Relaxed structures: MnO2

Shear strain was applied to MnO2 between [100] and [001]. The strain is the decrease of the right angle between them, in hundredths of a radian. Only the atoms relaxed in the strained cells.

MnO2 (P42/mnm), +2.25% shear strain between [100] and [001], spin-polarized, relaxed in PBEsol (VASP):
{"group": "P2_1/c", "cell": {"a": 2.831, "b": 4.376, "c": 5.159, "beta": 121.99}, "sites": [["Mn", "2b", 0.5, 0, 0], ["O", "4e", 0.1932, 0.6965, 0.6969]]}

MnO2 (P42/mnm), +4.5% shear strain between [100] and [001], spin-polarized, relaxed in PBEsol (VASP):
{"group": "P2_1/c", "cell": {"a": 2.832, "b": 4.376, "c": 5.106, "beta": 121.07}, "sites": [["Mn", "2b", 0.5, 0, 0], ["O", "4e", 0.1903, 0.6956, 0.6979]]}

MnO2 (P42/mnm), +6.75% shear strain between [100] and [001], spin-polarized, relaxed in PBEsol (VASP):
{"group": "P2_1/c", "cell": {"a": 2.833, "b": 4.376, "c": 5.052, "beta": 120.15}, "sites": [["Mn", "2b", 0.5, 0, 0], ["O", "4e", 0.1879, 0.6944, 0.6993]]}
